Relaxed structures from a DFT study of H on O's site in La2O3 (P-3m1)

They can include metastable forms and reference structures, such as a clean host or a free molecule. Learned potentials proposed many of the starting structures, and made any amorphous part.

A periodic cell (HLa24O35, charge +1), relaxed in r2SCAN:
60
Lattice="7.8705 0 -6.1266 -3.9353 6.8161 -6.1266 3.9353 6.8161 6.1266" pbc="T T T"
O 1.937 5.673 -8.307
O 5.928 5.653 -8.306
O 3.952 9.12 -8.308
La 3.924 4.576 -7.647
La 5.893 7.926 -7.649
La 2.007 7.95 -7.645
O 3.939 6.818 -6.184
O 5.918 3.41 -6.113
H -3.928 6.815 -6.126
O 0.003 6.806 -6.118
O 1.974 10.214 -6.129
O 5.904 10.222 -6.128
La 3.969 2.276 -4.65
La 7.887 2.354 -4.593
La -1.9 5.625 -4.591
La 1.989 5.66 -4.619
La 5.921 5.7 -4.619
La -0.005 9.053 -4.648
La 3.914 9.082 -4.618
La 7.858 9.114 -4.649
La 5.826 12.466 -4.592
O 5.962 1.114 -4.008
O 3.96 4.548 -3.965
O -2.01 7.911 -4.009
O 1.969 7.932 -3.963
O 5.897 7.964 -3.964
O 7.86 11.42 -4.007
O 0.028 4.508 -3.927
O 7.897 4.582 -3.93
O 3.895 11.356 -3.937
O 3.988 2.272 -2.2
O 1.987 5.665 -2.163
O 5.913 5.697 -2.163
O -0.016 9.049 -2.198
O 3.919 9.083 -2.166
O 7.85 9.126 -2.194
O 0.015 2.215 -2.12
O 9.889 5.72 -2.117
O 1.913 12.52 -2.123
La 2.053 1.171 -1.54
La 0.025 4.52 -1.473
La 3.966 4.543 -1.507
La 7.887 4.572 -1.48
La 1.96 7.929 -1.508
La 5.889 7.973 -1.509
La 9.778 8.005 -1.534
La -0.008 11.276 -1.536
La 3.904 11.354 -1.485
O 1.98 3.401 -0.009
O 0.01 6.819 0.003
O 7.873 6.826 -0.007
O 1.966 10.22 -0.01
O 5.894 10.23 -0.007
O 3.937 6.817 0.057
La 1.988 5.71 1.521
La 5.873 5.679 1.52
La 3.953 9.061 1.518
O 3.926 4.51 2.178
O 1.95 7.979 2.183
O 5.937 7.957 2.174

A periodic cell (HLa24O35, charge -1), relaxed in r2SCAN:
60
Lattice="7.8705 0 -6.1266 -3.9353 6.8161 -6.1266 3.9353 6.8161 6.1266" pbc="T T T"
O 1.938 5.652 -8.337
O 5.919 5.667 -8.324
O 3.826 9.039 -8.26
La 3.936 4.583 -7.661
La 5.9 8.029 -7.728
La 1.951 7.918 -7.619
O 5.831 3.482 -6.169
O 1.971 3.406 -6.124
O 0.008 6.737 -6.146
H -3.931 6.813 -6.128
O 3.867 6.788 -6.147
O 1.972 10.224 -6.127
O 5.901 10.216 -6.147
La 7.871 9.078 -4.671
La 3.972 2.291 -4.628
La -1.891 5.574 -4.622
La 1.982 5.659 -4.6
La 5.865 5.735 -4.649
La -0.073 9.117 -4.575
La 3.878 9.081 -4.649
La 5.849 12.488 -4.612
La 7.984 2.39 -4.523
O -2.016 7.791 -4.072
O 5.947 1.126 -4.02
O 7.761 4.644 -3.971
O 1.965 7.917 -3.965
O 5.88 7.987 -3.99
O 3.926 11.357 -3.964
O 7.859 11.397 -4.04
O 0.037 4.489 -3.899
O 3.945 4.548 -3.929
O 3.954 2.275 -2.164
O 5.915 5.714 -2.164
O 0.118 8.986 -2.159
O 3.933 9.083 -2.2
O 7.841 9.141 -2.229
O 0.02 2.234 -2.084
O 1.998 5.644 -2.136
O 9.895 5.839 -2.059
O 1.931 12.506 -2.108
La 7.953 4.514 -1.555
La -0.105 11.239 -1.604
La 2.032 1.144 -1.515
La 4 4.549 -1.48
La 0.008 4.554 -1.459
La 2.012 7.895 -1.479
La 5.895 7.971 -1.525
La 9.77 8.056 -1.505
La 3.906 11.339 -1.501
O 1.977 3.418 0.021
O 0.003 6.817 0
O 4.014 6.843 0.018
O 7.871 6.889 0.017
O 2.045 10.151 0.038
La 5.93 5.715 1.491
La 3.948 9.049 1.532
La 1.977 5.604 1.599
O 4.053 4.592 2.132
O 1.961 7.968 2.196
O 5.942 7.978 2.212

A periodic cell (HLa24O35, atomic moments summing to 0.5 μB), relaxed in r2SCAN:
60
Lattice="7.8705 0 -6.1266 -3.9353 6.8161 -6.1266 3.9353 6.8161 6.1266" pbc="T T T"
O 2.012 5.621 -8.284
O 5.939 5.652 -8.317
O 3.947 9.114 -8.304
La 1.962 7.922 -7.696
La 5.877 7.919 -7.66
La 3.953 4.559 -7.629
O 3.959 6.798 -6.172
O 1.973 3.407 -6.127
O 5.944 3.424 -6.131
H -3.931 6.815 -6.127
O 0.015 6.804 -6.126
O 1.972 10.224 -6.128
O 5.896 10.186 -6.144
La 0.005 9.068 -4.656
La 3.967 2.234 -4.602
La 7.911 2.376 -4.598
La -1.906 5.625 -4.594
La 1.989 5.643 -4.627
La 5.92 5.694 -4.603
La 3.909 9.049 -4.635
La 7.842 9.115 -4.635
La 5.782 12.49 -4.547
O 6.034 1.141 -4.038
O 3.964 4.553 -3.969
O -2 7.911 -4.025
O 1.96 7.92 -3.974
O 5.897 7.958 -3.954
O 3.895 11.268 -3.955
O 7.864 11.416 -4.018
O 0.022 4.51 -3.942
O 7.902 4.598 -3.918
O 3.984 2.363 -2.173
O 1.982 5.674 -2.175
O 5.918 5.711 -2.153
O -0.024 9.033 -2.21
O 3.915 9.078 -2.159
O 7.857 9.121 -2.186
O 0.015 2.216 -2.109
O 9.879 5.72 -2.104
O 1.845 12.49 -2.091
La 2.097 1.141 -1.581
La 0.037 4.517 -1.493
La 3.969 4.581 -1.493
La 7.874 4.562 -1.473
La 1.959 7.937 -1.524
La 5.891 7.988 -1.501
La 9.785 8.006 -1.534
La -0.032 11.255 -1.53
La 3.911 11.397 -1.527
O 1.983 3.445 0.017
O 0.005 6.815 -0.001
O 3.919 6.833 0.044
O 7.863 6.827 -0.003
O 1.933 10.208 0.003
La 2.002 5.711 1.532
La 3.926 9.073 1.502
La 5.917 5.709 1.566
O 3.932 4.517 2.176
O 1.94 7.979 2.189
O 5.867 8.009 2.156

A periodic cell (HLa24O35, charge +1), relaxed in r2SCAN:
60
Lattice="7.8705 0 -6.1266 -3.9353 6.8161 -6.1266 3.9353 6.8161 6.1266" pbc="T T T"
O 5.884 5.647 -8.318
O 1.941 5.688 -8.275
H 3.937 9.086 -8.341
La 3.909 4.553 -7.64
La 1.901 7.947 -7.584
La 5.941 7.895 -7.584
O 7.808 6.762 -6.15
O 3.931 6.927 -6.223
O 2.069 10.164 -6.223
O 5.801 10.158 -6.221
O 7.865 0.053 -6.102
O 1.999 3.42 -6.125
O 5.944 3.389 -6.105
O -0.016 6.894 -6.15
La 7.87 2.273 -4.735
La 3.96 2.302 -4.614
La -2.008 5.689 -4.618
La 1.968 5.675 -4.613
La 5.959 5.667 -4.586
La -0.036 9.045 -4.586
La 3.937 9.085 -4.609
La 7.875 9.089 -4.615
La 5.884 12.551 -4.586
O -0.008 4.563 -4.003
O 3.958 4.579 -3.975
O 1.962 7.943 -3.951
O 5.915 7.947 -3.952
O 7.827 11.364 -3.983
O 5.948 1.179 -3.874
O 7.887 4.483 -3.875
O -2.026 7.972 -3.877
O 3.932 11.368 -3.949
O -0.003 2.274 -2.216
O 3.916 2.302 -2.186
O 1.974 5.666 -2.177
O 9.873 5.68 -2.186
O 7.881 9.103 -2.179
O 1.95 12.499 -2.173
O 5.922 5.695 -2.146
O 0.006 9.061 -2.146
O 3.937 9.089 -2.135
La 1.967 1.143 -1.543
La -0.008 4.543 -1.546
La 3.955 4.561 -1.511
La 7.898 4.604 -1.457
La 1.98 7.937 -1.505
La 9.843 7.949 -1.545
La 5.912 7.969 -1.506
La 0.002 11.331 -1.51
La 3.917 11.358 -1.503
O 1.928 3.383 0.021
O 3.932 6.785 0.004
O 7.947 6.787 -0.023
O 1.942 10.242 0
La 1.982 5.641 1.511
La 5.901 5.68 1.518
La 3.934 9.087 1.486
O 1.952 7.934 2.126
O 5.922 7.947 2.127
O 3.955 4.505 2.151

A periodic cell (HLa24O35, charge -1), relaxed in r2SCAN:
60
Lattice="7.8705 0 -6.1266 -3.9353 6.8161 -6.1266 3.9353 6.8161 6.1266" pbc="T T T"
O 1.877 5.619 -8.261
O 6.004 5.63 -8.292
H 3.928 9.092 -8.341
La 3.949 4.633 -7.699
La 1.981 7.887 -7.666
La 5.852 7.883 -7.674
O 0.022 6.827 -6.159
O 3.954 6.87 -6.175
O 5.842 10.189 -6.173
O 7.858 0.03 -6.076
O 5.913 3.399 -6.13
O 7.883 6.676 -6.068
La 7.855 2.161 -4.654
La 3.905 2.316 -4.647
La 5.948 5.631 -4.618
La -2.034 5.731 -4.566
La 1.937 5.675 -4.642
La 7.867 9.032 -4.642
La 0.036 9.092 -4.634
La 3.96 9.092 -4.633
La 5.963 12.541 -4.546
O 5.785 1.198 -3.969
O -0.014 4.531 -3.983
O 3.93 4.569 -3.992
O 1.986 7.946 -3.982
O 5.914 7.919 -3.973
O -1.87 8.023 -3.981
O 7.877 11.252 -4.011
O 3.931 11.371 -3.954
O 7.883 4.438 -3.845
O 0.012 2.24 -2.172
O 3.927 2.29 -2.183
O 1.973 5.672 -2.205
O 5.907 5.683 -2.184
O 3.939 9.06 -2.185
O 7.866 9.099 -2.175
O 9.856 5.681 -2.148
O 0.013 9.051 -2.149
O 1.934 12.49 -2.14
La 2.002 1.133 -1.515
La 0.038 4.504 -1.503
La 3.941 4.546 -1.526
La 1.982 7.936 -1.527
La 5.912 7.956 -1.524
La 9.823 7.966 -1.516
La -0.011 11.306 -1.491
La 3.892 11.328 -1.488
La 7.878 4.638 -1.44
O 7.853 6.801 -0.073
O 2.02 3.425 -0.03
O 5.973 3.442 -0.03
O 3.93 6.79 -0.009
O 1.961 10.151 -0.043
O 5.839 10.197 0.028
La 1.953 5.627 1.533
La 5.904 5.671 1.53
La 3.928 9.079 1.506
O 3.947 4.536 2.189
O 1.962 7.916 2.17
O 5.904 7.936 2.167

A periodic cell (HLa24O35, charge -3, atomic moments summing to 1 μB), relaxed in r2SCAN:
60
Lattice="7.8705 0 -6.1266 -3.9353 6.8161 -6.1266 3.9353 6.8161 6.1266" pbc="T T T"
O 3.942 6.788 -12.219
H 3.928 9.102 -8.433
O 1.896 5.631 -8.277
O 6.011 5.68 -8.254
La 3.962 4.657 -7.672
La 2.048 7.967 -7.692
La 5.814 8.003 -7.689
O 5.864 3.448 -6.13
O 3.918 6.735 -6.112
O -0.031 6.751 -6.128
O 5.997 10.251 -6.09
La 1.931 5.69 -4.658
La 3.95 9.093 -4.689
La 7.857 2.23 -4.619
La 3.916 2.297 -4.607
La 5.89 5.634 -4.628
La -2.007 5.728 -4.559
La 7.876 9.046 -4.647
La 0.01 9.135 -4.626
La 5.979 12.504 -4.573
O 5.776 1.115 -4.064
O 3.879 4.554 -3.975
O 7.871 4.59 -3.981
O 5.907 7.94 -3.998
O -1.86 7.964 -4.04
O 1.981 7.957 -4.006
O 7.912 11.267 -3.959
O 3.941 11.36 -3.98
O -0.008 4.528 -3.925
O 3.888 2.233 -2.165
O 1.988 5.677 -2.199
O 5.885 5.731 -2.202
O 0.05 9.059 -2.175
O 3.938 9.074 -2.209
O 7.857 9.11 -2.159
O 1.946 12.478 -2.153
O 0.005 2.262 -2.109
O 9.824 5.74 -2.123
La 1.979 1.102 -1.473
La 0.047 4.544 -1.472
La 3.983 4.504 -1.541
La 7.846 4.516 -1.529
La 1.982 7.939 -1.527
La 5.906 7.961 -1.524
La 9.804 7.981 -1.466
La -0.062 11.316 -1.514
La 3.906 11.338 -1.511
O 2.041 3.45 -0.014
O 5.837 3.511 0.036
O 0.122 6.783 0.039
O 3.953 6.845 0.008
O 7.779 6.851 -0.045
O 1.995 10.136 -0.015
O 5.806 10.208 0.033
La 1.964 5.663 1.548
La 5.922 5.686 1.496
La 3.932 9.09 1.53
O 3.963 4.589 2.196
O 5.882 7.949 2.208
O 1.979 7.956 2.227

A periodic cell (HLa24O35, charge -2, atomic moments summing to 1.5 μB), relaxed in r2SCAN:
60
Lattice="7.8705 0 -6.1266 -3.9353 6.8161 -6.1266 3.9353 6.8161 6.1266" pbc="T T T"
H 3.931 9.081 -8.431
O 1.923 5.645 -8.299
O 5.958 5.659 -8.283
La 3.942 4.603 -7.655
La 2.013 7.962 -7.661
La 5.856 7.973 -7.658
O 5.897 3.414 -6.117
O 3.92 6.719 -6.098
O -0.026 6.778 -6.127
O 5.995 10.24 -6.094
O 7.873 13.609 -6.109
La 3.937 9.072 -4.673
La 3.949 2.265 -4.599
La 7.869 2.261 -4.643
La 5.897 5.644 -4.62
La -1.98 5.684 -4.597
La 1.959 5.672 -4.643
La -0.014 9.091 -4.616
La 7.874 9.065 -4.638
La 5.929 12.483 -4.613
O 5.86 1.097 -4.007
O 3.902 4.53 -3.962
O 7.875 4.585 -3.997
O -1.928 7.92 -3.996
O 1.973 7.939 -3.983
O 5.907 7.944 -3.981
O 3.934 11.341 -3.983
O 7.89 11.32 -3.951
O 0.002 4.526 -3.944
O 3.896 2.218 -2.163
O 1.991 5.661 -2.178
O 5.901 5.718 -2.181
O 9.83 5.721 -2.151
O 0.041 9.043 -2.173
O 3.939 9.071 -2.186
O 7.869 9.102 -2.165
O 1.951 12.467 -2.17
O 0.002 2.262 -2.145
La 1.965 1.095 -1.495
La 0.027 4.545 -1.494
La 3.992 4.495 -1.533
La 7.864 4.487 -1.533
La 1.98 7.927 -1.518
La 5.911 7.953 -1.517
La 9.822 7.957 -1.492
La -0.055 11.31 -1.526
La 3.919 11.338 -1.522
O 1.986 3.401 0.005
O 5.826 3.461 0.03
O 0.055 6.798 0.003
O 3.958 6.826 0.009
O 7.847 6.833 -0.013
O 1.986 10.171 -0.002
O 5.855 10.215 0.009
La 1.969 5.655 1.531
La 5.908 5.666 1.487
La 3.939 9.079 1.515
O 3.952 4.552 2.178
O 1.974 7.948 2.191
O 5.897 7.939 2.182

A periodic cell (HLa24O35, atomic moments summing to 0.5 μB), relaxed in r2SCAN:
60
Lattice="7.8705 0 -6.1266 -3.9353 6.8161 -6.1266 3.9353 6.8161 6.1266" pbc="T T T"
H 3.942 9.117 -8.352
O 5.942 5.624 -8.311
O 1.895 5.662 -8.275
La 3.914 4.6 -7.677
La 1.946 7.931 -7.628
La 5.892 7.886 -7.635
O 0.01 6.873 -6.158
O 3.943 6.902 -6.151
O 2.089 10.178 -6.216
O 5.801 10.15 -6.213
O 7.856 0.052 -6.093
O 1.969 3.427 -6.123
O 5.944 3.396 -6.111
O 7.826 6.737 -6.119
La 7.867 2.223 -4.689
La 3.934 2.324 -4.631
La -2.027 5.706 -4.589
La 1.959 5.687 -4.624
La 5.949 5.66 -4.598
La 0.001 9.065 -4.613
La 3.948 9.089 -4.619
La 7.866 9.062 -4.628
La 5.913 12.569 -4.561
O -0.01 4.552 -3.999
O 3.946 4.583 -3.969
O 1.971 7.949 -3.95
O 7.833 11.308 -4.003
O 3.928 11.378 -3.953
O 5.847 1.211 -3.924
O 7.884 4.472 -3.861
O 5.918 7.939 -3.944
O -1.924 7.994 -3.936
O 0.004 2.261 -2.206
O 3.916 2.308 -2.176
O 1.976 5.671 -2.178
O 5.914 5.697 -2.151
O 9.872 5.684 -2.172
O 7.878 9.11 -2.173
O 1.937 12.504 -2.162
O 0.007 9.062 -2.149
O 3.936 9.082 -2.145
La 1.983 1.147 -1.527
La 0.01 4.525 -1.525
La 3.952 4.562 -1.517
La 1.975 7.941 -1.512
La 5.912 7.973 -1.51
La 9.838 7.962 -1.528
La -0.002 11.321 -1.506
La 3.901 11.354 -1.495
La 7.892 4.622 -1.445
O 1.947 3.391 0.013
O 3.935 6.79 0.003
O 7.916 6.802 -0.034
O 1.939 10.214 -0.016
La 1.969 5.636 1.522
La 5.905 5.692 1.523
La 3.927 9.09 1.494
O 1.956 7.927 2.141
O 5.912 7.952 2.14
O 3.957 4.524 2.156

A periodic cell (HLa48O71, charge +1), relaxed in r2SCAN:
120
Lattice="-11.8058 -6.8161 0 0 -13.6322 0 -7.8705 0 12.2532" pbc="T T T"
O -9.833 -17.04 0.001
O -11.805 -13.631 0.001
O -7.87 -13.631 0.005
O -3.936 -13.629 0.001
O -9.839 -10.225 0.001
O -5.903 -10.224 0.001
O -1.964 -10.222 0.003
H -11.805 -6.815 0.001
O -7.87 -6.817 0.001
O -5.902 -3.407 0.001
O -1.969 -3.409 -0.001
La -11.803 -18.083 1.541
La -5.926 -14.775 1.515
La -9.83 -14.744 1.516
La -7.853 -11.377 1.515
La -3.923 -11.364 1.507
La -11.808 -11.349 1.508
La -9.758 -7.998 1.54
La -5.882 -7.96 1.509
La -1.968 -7.93 1.51
La -7.88 -4.551 1.51
La -3.951 -4.557 1.511
La -2.047 -1.18 1.541
O -1.918 -12.522 2.115
O -11.807 -9.033 2.116
O -9.884 -5.708 2.116
O -11.801 -15.868 2.184
O -7.882 -15.913 2.172
O -9.839 -12.48 2.172
O -5.888 -12.502 2.171
O -7.841 -9.107 2.183
O -3.921 -9.091 2.167
O -5.911 -5.689 2.167
O -1.971 -5.667 2.169
O -3.966 -2.287 2.183
O -3.907 -11.371 3.947
O -11.811 -11.331 3.948
O -7.894 -4.562 3.948
O -11.803 -18.148 3.95
O -13.771 -14.757 3.959
O -9.829 -14.752 3.967
O -5.919 -14.769 3.966
O -7.86 -11.374 3.965
O -13.798 -7.964 3.95
O -9.815 -7.968 3.95
O -5.89 -7.96 3.958
O -3.947 -4.55 3.96
La -13.755 -19.319 4.604
La -11.8 -15.877 4.642
La -7.88 -15.914 4.622
La -13.782 -12.489 4.618
La -9.841 -12.481 4.622
La -5.888 -12.5 4.621
La -11.808 -9.07 4.604
La -7.848 -9.105 4.64
La -3.92 -9.087 4.615
La -9.853 -5.691 4.605
La -5.908 -5.692 4.615
La -3.96 -2.281 4.641
O -13.761 -17.035 6.13
O -11.804 -13.62 6.126
O -13.782 -10.217 6.13
O -9.838 -10.223 6.127
O -5.893 -10.23 6.125
O -15.74 -6.815 6.127
O -11.806 -6.816 6.084
O -7.871 -6.828 6.129
O -3.936 -6.817 6.128
O -9.838 -3.407 6.128
O -5.914 -3.413 6.125
O -7.87 -13.631 6.171
La -15.715 -18.166 7.614
La -13.769 -14.755 7.641
La -15.756 -11.36 7.639
La -7.867 -11.376 7.649
La -11.827 -11.342 7.614
La -9.835 -7.966 7.633
La -5.895 -7.962 7.64
La -13.788 -7.948 7.635
La -7.876 -4.57 7.613
La -11.795 -4.533 7.634
La -5.92 -1.127 7.65
La -9.823 -14.755 7.65
O -15.729 -15.898 8.296
O -11.782 -15.884 8.308
O -13.785 -12.487 8.296
O -9.861 -12.478 8.304
O -5.877 -12.482 8.304
O -15.77 -9.076 8.308
O -11.816 -9.073 8.291
O -7.866 -9.116 8.308
O -13.756 -5.678 8.29
O -9.846 -5.695 8.289
O -5.905 -5.692 8.295
O -7.872 -2.299 8.304
O -15.708 -18.159 10.071
O -17.704 -14.78 10.087
O -13.764 -14.757 10.088
O -9.791 -14.738 10.139
O -15.756 -11.356 10.087
O -7.868 -11.412 10.138
O -11.835 -11.339 10.072
O -9.837 -7.967 10.084
O -17.757 -7.924 10.139
O -13.788 -7.944 10.085
O -7.874 -4.578 10.071
O -11.793 -4.534 10.083
La -17.627 -19.264 10.713
La -15.723 -15.89 10.746
La -11.795 -15.895 10.747
La -17.708 -12.517 10.745
La -13.794 -12.486 10.745
La -9.916 -12.447 10.714
La -15.753 -9.083 10.747
La -11.824 -9.068 10.742
La -7.868 -9.098 10.747
La -13.75 -5.67 10.741
La -9.845 -5.703 10.74
La -7.872 -2.364 10.714
O -11.805 -6.815 12.251

A periodic cell (HLa24O35, charge +1), relaxed in HSE06:
60
Lattice="7.8705 0 -6.1266 -3.9353 6.8161 -6.1266 3.9353 6.8161 6.1266" pbc="T T T"
O 1.935 5.674 -8.304
O 5.93 5.652 -8.3
O 3.951 9.124 -8.303
La 3.921 4.58 -7.658
La 5.885 7.923 -7.656
La 2.009 7.951 -7.655
O 3.935 6.817 -6.182
O 1.966 3.41 -6.128
O 5.923 3.412 -6.119
H -3.93 6.816 -6.128
O 0.001 6.805 -6.119
O 1.971 10.219 -6.129
O 5.9 10.227 -6.127
La 3.979 2.281 -4.637
La 7.888 2.361 -4.574
La -1.894 5.626 -4.572
La 1.985 5.656 -4.606
La 5.919 5.702 -4.605
La -0.004 9.051 -4.638
La 3.91 9.084 -4.606
La 7.846 9.11 -4.637
La 5.826 12.464 -4.575
O 5.967 1.115 -4.009
O 3.96 4.549 -3.968
O -2.01 7.913 -4.007
O 1.966 7.928 -3.965
O 5.89 7.965 -3.965
O 7.863 11.419 -4.008
O 0.027 4.5 -3.929
O 7.9 4.587 -3.93
O 3.892 11.359 -3.933
O 3.987 2.271 -2.198
O 1.988 5.664 -2.163
O 5.911 5.701 -2.161
O -0.02 9.044 -2.198
O 3.918 9.081 -2.164
O 7.85 9.132 -2.195
O 0.016 2.211 -2.119
O 9.89 5.72 -2.119
O 1.916 12.515 -2.122
La 2.053 1.167 -1.553
La 9.773 8.007 -1.555
La -0.007 11.27 -1.554
La 0.032 4.518 -1.491
La 3.965 4.545 -1.524
La 7.883 4.58 -1.49
La 1.961 7.927 -1.522
La 5.892 7.975 -1.522
La 3.906 11.347 -1.489
O 1.982 3.398 -0.01
O 0.008 6.816 0
O 7.879 6.83 -0.004
O 1.961 10.219 -0.005
O 3.939 6.816 0.054
La 1.994 5.712 1.528
La 5.871 5.685 1.529
La 3.957 9.054 1.528
O 3.928 4.509 2.173
O 1.947 7.98 2.175
O 5.945 7.96 2.174

A periodic cell (HLa24O35, net moment 1 μB), relaxed in HSE06:
60
Lattice="7.8705 0 -6.1266 -3.9353 6.8161 -6.1266 3.9353 6.8161 6.1266" pbc="T T T"
O 2.018 5.622 -8.282
O 5.94 5.655 -8.317
O 3.946 9.113 -8.303
La 1.955 7.92 -7.704
La 5.878 7.922 -7.666
La 3.956 4.558 -7.637
O 3.964 6.799 -6.168
O 1.973 3.407 -6.127
O 5.948 3.425 -6.135
H -3.931 6.815 -6.128
O 0.015 6.803 -6.129
O 1.972 10.224 -6.128
O 5.894 10.184 -6.148
La 0.01 9.07 -4.653
La 3.966 2.228 -4.596
La 7.915 2.379 -4.589
La -1.909 5.627 -4.585
La 1.993 5.64 -4.621
La 5.921 5.698 -4.598
La 3.909 9.049 -4.626
La 7.84 9.115 -4.63
La 5.78 12.497 -4.536
O 6.036 1.147 -4.039
O 3.968 4.551 -3.971
O -1.996 7.914 -4.024
O 1.96 7.917 -3.974
O 5.896 7.96 -3.95
O 3.897 11.267 -3.953
O 7.862 11.414 -4.018
O 0.021 4.512 -3.941
O 7.901 4.597 -3.912
O 3.982 2.364 -2.175
O 1.983 5.67 -2.178
O 5.918 5.714 -2.154
O -0.023 9.034 -2.216
O 3.91 9.081 -2.156
O 7.858 9.119 -2.188
O 0.017 2.216 -2.11
O 9.875 5.717 -2.104
O 1.844 12.484 -2.09
La 2.099 1.134 -1.592
La 0.039 4.516 -1.498
La 3.97 4.582 -1.502
La 7.869 4.562 -1.475
La 1.958 7.933 -1.53
La 5.886 7.992 -1.507
La 9.788 8.005 -1.543
La -0.035 11.252 -1.539
La 3.913 11.404 -1.532
O 1.985 3.447 0.02
O 0.005 6.815 -0.001
O 3.915 6.831 0.041
O 7.864 6.828 0.002
O 1.93 10.206 0.006
La 2.001 5.709 1.538
La 3.923 9.073 1.508
La 5.924 5.71 1.576
O 3.933 4.519 2.175
O 1.939 7.976 2.189
O 5.861 8.008 2.154

A periodic cell (HLa24O35, charge -1), relaxed in HSE06:
60
Lattice="7.8705 0 -6.1266 -3.9353 6.8161 -6.1266 3.9353 6.8161 6.1266" pbc="T T T"
O 1.935 5.651 -8.338
O 5.921 5.666 -8.319
O 3.824 9.033 -8.256
La 3.935 4.589 -7.679
La 5.903 8.034 -7.737
La 1.951 7.911 -7.626
O 5.821 3.482 -6.181
O 0.009 6.727 -6.152
O 5.898 10.215 -6.153
O 1.971 3.405 -6.124
H -3.931 6.814 -6.128
O 3.862 6.779 -6.138
O 1.972 10.223 -6.127
La 7.866 9.071 -4.666
La 3.978 2.292 -4.616
La -1.882 5.572 -4.605
La 1.979 5.662 -4.588
La 5.865 5.732 -4.642
La -0.076 9.122 -4.565
La 3.876 9.083 -4.637
La 5.843 12.484 -4.599
La 7.99 2.387 -4.513
O -2.009 7.789 -4.076
O 5.946 1.12 -4.02
O 7.758 4.642 -3.975
O 1.965 7.916 -3.963
O 5.877 7.984 -3.993
O 3.919 11.359 -3.963
O 7.861 11.395 -4.05
O 0.042 4.484 -3.892
O 3.944 4.546 -3.929
O 3.959 2.272 -2.164
O 5.913 5.715 -2.165
O 0.121 8.99 -2.154
O 3.934 9.085 -2.198
O 7.837 9.146 -2.235
O 0.019 2.236 -2.077
O 2.001 5.647 -2.134
O 9.888 5.842 -2.054
O 1.933 12.511 -2.109
La 7.955 4.51 -1.564
La -0.11 11.245 -1.615
La 2.036 1.146 -1.529
La 4.002 4.547 -1.49
La 0.014 4.559 -1.462
La 2.014 7.9 -1.486
La 5.9 7.969 -1.541
La 9.761 8.059 -1.524
La 3.9 11.34 -1.512
O 1.981 3.417 0.025
O 0.004 6.817 0
O 4.019 6.853 0.009
O 7.869 6.902 0.024
O 2.056 10.152 0.052
La 5.928 5.72 1.498
La 3.946 9.042 1.55
La 1.976 5.596 1.609
O 4.055 4.598 2.127
O 1.959 7.966 2.19
O 5.944 7.98 2.211

A periodic cell (HLa24O35, charge +1), relaxed in DD-RSH-CAM:
60
Lattice="7.8705 0 -6.1266 -3.9353 6.8161 -6.1266 3.9353 6.8161 6.1266" pbc="T T T"
O 1.933 5.674 -8.302
O 5.931 5.651 -8.298
O 3.952 9.126 -8.301
La 3.92 4.58 -7.661
La 5.885 7.922 -7.659
La 2.009 7.952 -7.659
O 3.935 6.817 -6.182
O 1.966 3.41 -6.128
O 5.924 3.41 -6.118
H -3.93 6.816 -6.128
O -0.002 6.804 -6.118
O 1.971 10.219 -6.129
O 5.901 10.23 -6.127
La 3.982 2.281 -4.633
La 7.889 2.363 -4.564
La -1.893 5.625 -4.562
La 1.986 5.654 -4.6
La 5.919 5.704 -4.599
La -0.004 9.049 -4.635
La 3.908 9.084 -4.601
La 7.844 9.112 -4.634
La 5.824 12.463 -4.565
O 5.967 1.115 -4.004
O 3.961 4.549 -3.966
O -2.01 7.913 -4.002
O 1.965 7.927 -3.964
O 5.889 7.966 -3.964
O 7.862 11.418 -4.003
O 0.028 4.5 -3.927
O 7.9 4.588 -3.927
O 3.891 11.359 -3.93
O 3.987 2.272 -2.201
O 1.989 5.663 -2.164
O 5.912 5.702 -2.163
O -0.02 9.043 -2.201
O 3.917 9.08 -2.165
O 7.85 9.132 -2.198
O 0.016 2.211 -2.124
O 9.89 5.72 -2.124
O 1.916 12.514 -2.127
La 2.055 1.167 -1.562
La 9.772 8.008 -1.565
La -0.008 11.268 -1.565
La 0.034 4.516 -1.495
La 3.966 4.545 -1.53
La 7.885 4.583 -1.493
La 1.96 7.925 -1.528
La 5.891 7.976 -1.528
La 3.904 11.346 -1.492
O 1.981 3.395 -0.01
O 0.008 6.816 0
O 7.881 6.83 -0.005
O 1.96 10.221 -0.005
O 3.939 6.816 0.054
La 1.993 5.713 1.531
La 5.87 5.684 1.532
La 3.958 9.053 1.532
O 3.928 4.508 2.171
O 1.947 7.981 2.173
O 5.947 7.96 2.173

A periodic cell (HLa24O35, net moment 1 μB), relaxed in DD-RSH-CAM:
60
Lattice="7.8705 0 -6.1266 -3.9353 6.8161 -6.1266 3.9353 6.8161 6.1266" pbc="T T T"
O 2.019 5.622 -8.279
O 5.942 5.654 -8.315
O 3.948 9.114 -8.302
La 1.955 7.921 -7.708
La 5.879 7.921 -7.67
La 3.956 4.558 -7.64
O 3.966 6.799 -6.168
O 1.973 3.407 -6.127
O 5.951 3.424 -6.135
H -3.931 6.815 -6.128
O 0.012 6.803 -6.13
O 1.972 10.224 -6.128
O 5.896 10.184 -6.149
La 3.968 2.228 -4.592
La 7.915 2.381 -4.578
La -1.907 5.625 -4.575
La 1.994 5.638 -4.616
La 5.921 5.699 -4.592
La 3.908 9.049 -4.621
La 0.009 9.068 -4.65
La 7.838 9.117 -4.627
La 5.778 12.498 -4.526
O 6.037 1.149 -4.035
O 3.97 4.552 -3.969
O -1.995 7.914 -4.019
O 1.961 7.916 -3.974
O 3.897 11.265 -3.952
O 7.863 11.413 -4.012
O 0.021 4.512 -3.938
O 7.901 4.598 -3.908
O 5.895 7.961 -3.949
O 3.981 2.366 -2.175
O 1.984 5.67 -2.18
O 5.918 5.715 -2.155
O -0.022 9.033 -2.219
O 3.909 9.08 -2.159
O 7.858 9.119 -2.19
O 0.016 2.217 -2.116
O 9.874 5.717 -2.109
O 1.842 12.482 -2.093
La 2.101 1.133 -1.602
La 9.786 8.006 -1.554
La 0.041 4.514 -1.502
La 3.971 4.582 -1.508
La 7.869 4.563 -1.478
La 1.957 7.931 -1.536
La 5.884 7.994 -1.512
La -0.036 11.25 -1.549
La 3.911 11.405 -1.536
O 1.983 3.447 0.021
O 0.005 6.815 -0.001
O 3.913 6.832 0.04
O 7.866 6.828 0.002
O 1.927 10.207 0.007
La 2 5.71 1.541
La 3.924 9.073 1.511
La 5.924 5.71 1.58
O 3.931 4.517 2.174
O 1.938 7.977 2.187
O 5.86 8.009 2.151
